Relaxed structures: RuCu2Al6

One point defect at a time was put into RuCu2Al6: Cu vacancy; Al-on-Cu antisite; Al-on-Ru antisite. The perfect cell has 36 atoms. Its lattice was held, and the atoms relaxed.

A neutral Cu vacancy in RuCu2Al6 (P-3m1), 36-atom cell, relaxed in PBEsol (VASP):
{"group": "P3m1", "cell": {"a": 8.07, "c": 10.242}, "sites": [["Al", "1a", 0, 0, 0.4285], ["Al", "1a", 0, 0, 0.9239], ["Al", "1b", "1/3", "2/3", 0.2457], ["Al", "1b", "1/3", "2/3", 0.7455], ["Al", "1c", "2/3", "1/3", 0.075], ["Al", "1c", "2/3", "1/3", 0.6551], ["Al", "3d", 0.0107, 0.5054, 0.4018], ["Al", "3d", 0.1637, 0.3274, 0.5725], ["Al", "3d", 0.1663, 0.3326, 0.0842], ["Al", "3d", 0.3041, 0.152, 0.746], ["Al", "3d", 0.3315, 0.1657, 0.2587], ["Al", "3d", 0.5062, 0.0123, 0.9089], ["Cu", "1a", 0, 0, 0.1683], ["Cu", "3d", 0.1681, 0.3362, 0.8397], ["Cu", "3d", 0.5024, 0.0048, 0.1541], ["Ru", "1b", "1/3", "2/3", 0.4994], ["Ru", "3d", 0.3762, 0.1881, 0.5071]]}

A neutral Al-on-Cu antisite in RuCu2Al6 (P-3m1), 36-atom cell, relaxed in PBEsol (VASP):
{"group": "P3m1", "cell": {"a": 8.07, "c": 10.242}, "sites": [["Al", "1a", 0, 0, 0.3958], ["Al", "1a", 0, 0, 0.918], ["Al", "1b", "1/3", "2/3", 0.252], ["Al", "1b", "1/3", "2/3", 0.7457], ["Al", "1c", "2/3", "1/3", 0.0953], ["Al", "1c", "2/3", "1/3", 0.5659], ["Al", "1c", "2/3", "1/3", 0.8382], ["Al", "3d", 0.0168, 0.5084, 0.9216], ["Al", "3d", 0.1663, 0.3326, 0.086], ["Al", "3d", 0.1708, 0.3416, 0.5895], ["Al", "3d", 0.3176, 0.1588, 0.7436], ["Al", "3d", 0.3343, 0.1671, 0.2521], ["Al", "3d", 0.5023, 0.0046, 0.4162], ["Cu", "1a", 0, 0, 0.1562], ["Cu", "3d", 0.0012, 0.5006, 0.1633], ["Cu", "3d", 0.1664, 0.3328, 0.8405], ["Ru", "1b", "1/3", "2/3", 0.4962], ["Ru", "3d", 0.3184, 0.1592, 0.4994]]}

A neutral Al-on-Ru antisite in RuCu2Al6 (P-3m1), 36-atom cell, relaxed in PBEsol (VASP):
{"group": "P-3m1", "cell": {"a": 8.07, "c": 10.242}, "sites": [["Al", "1b", 0, 0, 0.5], ["Al", "2c", 0, 0, 0.242], ["Al", "2d", "1/3", "2/3", 0.0876], ["Al", "2d", "1/3", "2/3", 0.5914], ["Al", "6i", 0.0048, 0.5024, 0.7499], ["Al", "6i", 0.1676, 0.3351, 0.9188], ["Al", "6i", 0.1776, 0.3551, 0.4056], ["Cu", "2d", "1/3", "2/3", 0.8431], ["Cu", "6i", 0.166, 0.332, 0.1613], ["Ru", "3f", 0, 0.5, 0.5]]}
